Relaxed structures: Hf2FeCu

In Hf2FeCu, every Fe atom was replaced by Co, Ru or Ir. Each began in the structure of Hf2FeCu, and the atoms and the lattice relaxed within its symmetry.

Hf2FeCu (Fm-3m), spin-polarized, relaxed in AM05 (VASP):
{"group": "Fm-3m", "cell": {"a": 6.287}, "sites": [["Cu", "4b", 0, 0, 0.5], ["Fe", "4a", 0, 0, 0], ["Hf", "8c", 0.25, 0.25, 0.25]]}

Hf2FeCu (Fm-3m), spin-polarized, relaxed in r2SCAN+rVV10 (our DFT code):
{"group": "Fm-3m", "cell": {"a": 6.357}, "sites": [["Cu", "4b", 0, 0, 0.5], ["Fe", "4a", 0, 0, 0], ["Hf", "8c", 0.25, 0.25, 0.25]]}

Hf2FeCu (Fm-3m), spin-polarized, relaxed in HSE06 (our DFT code):
{"group": "Fm-3m", "cell": {"a": 6.449}, "sites": [["Cu", "4b", 0, 0, 0.5], ["Fe", "4a", 0, 0, 0], ["Hf", "8c", 0.25, 0.25, 0.25]]}

Hf2CoCu (Fm-3m), relaxed in r2SCAN (our DFT code):
{"group": "Fm-3m", "cell": {"a": 6.347}, "sites": [["Co", "4a", 0, 0, 0], ["Cu", "4b", 0, 0, 0.5], ["Hf", "8c", 0.25, 0.25, 0.25]]}

Hf2CoCu (Fm-3m), relaxed in PBEsol (our DFT code):
{"group": "Fm-3m", "cell": {"a": 6.305}, "sites": [["Co", "4a", 0, 0, 0], ["Cu", "4b", 0, 0, 0.5], ["Hf", "8c", 0.25, 0.25, 0.25]]}

Hf2CoCu (Fm-3m), relaxed in AM05 (VASP):
{"group": "Fm-3m", "cell": {"a": 6.292}, "sites": [["Co", "4a", 0, 0, 0], ["Cu", "4b", 0, 0, 0.5], ["Hf", "8c", 0.25, 0.25, 0.25]]}

Hf2CoCu (Fm-3m), relaxed in r2SCAN+rVV10 (our DFT code):
{"group": "Fm-3m", "cell": {"a": 6.324}, "sites": [["Co", "4a", 0, 0, 0], ["Cu", "4b", 0, 0, 0.5], ["Hf", "8c", 0.25, 0.25, 0.25]]}

Hf2CoCu (Fm-3m), relaxed in HSE06 (our DFT code):
{"group": "Fm-3m", "cell": {"a": 6.369}, "sites": [["Co", "4a", 0, 0, 0], ["Cu", "4b", 0, 0, 0.5], ["Hf", "8c", 0.25, 0.25, 0.25]]}

Hf2RuCu (Fm-3m), relaxed in PBEsol (our DFT code):
{"group": "Fm-3m", "cell": {"a": 6.421}, "sites": [["Cu", "4b", 0, 0, 0.5], ["Hf", "8c", 0.25, 0.25, 0.25], ["Ru", "4a", 0, 0, 0]]}

Hf2RuCu (Fm-3m), relaxed in AM05 (VASP):
{"group": "Fm-3m", "cell": {"a": 6.405}, "sites": [["Cu", "4b", 0, 0, 0.5], ["Hf", "8c", 0.25, 0.25, 0.25], ["Ru", "4a", 0, 0, 0]]}

Hf2RuCu (Fm-3m), relaxed in r2SCAN+rVV10 (our DFT code):
{"group": "Fm-3m", "cell": {"a": 6.443}, "sites": [["Cu", "4b", 0, 0, 0.5], ["Hf", "8c", 0.25, 0.25, 0.25], ["Ru", "4a", 0, 0, 0]]}

Hf2RuCu (Fm-3m), relaxed in HSE06 (our DFT code):
{"group": "Fm-3m", "cell": {"a": 6.481}, "sites": [["Cu", "4b", 0, 0, 0.5], ["Hf", "8c", 0.25, 0.25, 0.25], ["Ru", "4a", 0, 0, 0]]}

Hf2IrCu (Fm-3m), unstable to distortion according to a learned potential, relaxed in AM05 (VASP):
{"group": "Fm-3m", "cell": {"a": 6.438}, "sites": [["Cu", "4b", 0, 0, 0.5], ["Hf", "8c", 0.25, 0.25, 0.25], ["Ir", "4a", 0, 0, 0]]}

Hf2IrCu (Fm-3m), unstable to distortion according to a learned potential, relaxed in r2SCAN+rVV10 (our DFT code):
{"group": "Fm-3m", "cell": {"a": 6.472}, "sites": [["Cu", "4b", 0, 0, 0.5], ["Hf", "8c", 0.25, 0.25, 0.25], ["Ir", "4a", 0, 0, 0]]}

Hf2IrCu (Fm-3m), unstable to distortion according to a learned potential, relaxed in HSE06 (our DFT code):
{"group": "Fm-3m", "cell": {"a": 6.518}, "sites": [["Cu", "4b", 0, 0, 0.5], ["Hf", "8c", 0.25, 0.25, 0.25], ["Ir", "4a", 0, 0, 0]]}

Hf2IrCu (Fm-3m), held on the lattice of Hf2FeCu, relaxed in r2SCAN (our DFT code):
{"group": "Fm-3m", "cell": {"a": 6.382}, "sites": [["Cu", "4b", 0, 0, 0.5], ["Hf", "8c", 0.25, 0.25, 0.25], ["Ir", "4a", 0, 0, 0]]}

Hf2IrCu (Fm-3m), held on the lattice of Hf2FeCu, relaxed in PBEsol (our DFT code):
{"group": "Fm-3m", "cell": {"a": 6.302}, "sites": [["Cu", "4b", 0, 0, 0.5], ["Hf", "8c", 0.25, 0.25, 0.25], ["Ir", "4a", 0, 0, 0]]}

Hf2IrCu (Fm-3m), held on the lattice of Hf2FeCu, relaxed in AM05 (VASP):
{"group": "Fm-3m", "cell": {"a": 6.287}, "sites": [["Cu", "4b", 0, 0, 0.5], ["Hf", "8c", 0.25, 0.25, 0.25], ["Ir", "4a", 0, 0, 0]]}

Hf2IrCu (Fm-3m), held on the lattice of Hf2FeCu, relaxed in r2SCAN+rVV10 (our DFT code):
{"group": "Fm-3m", "cell": {"a": 6.357}, "sites": [["Cu", "4b", 0, 0, 0.5], ["Hf", "8c", 0.25, 0.25, 0.25], ["Ir", "4a", 0, 0, 0]]}

Hf2IrCu (Fm-3m), held on the lattice of Hf2FeCu, relaxed in HSE06 (our DFT code):
{"group": "Fm-3m", "cell": {"a": 6.449}, "sites": [["Cu", "4b", 0, 0, 0.5], ["Hf", "8c", 0.25, 0.25, 0.25], ["Ir", "4a", 0, 0, 0]]}
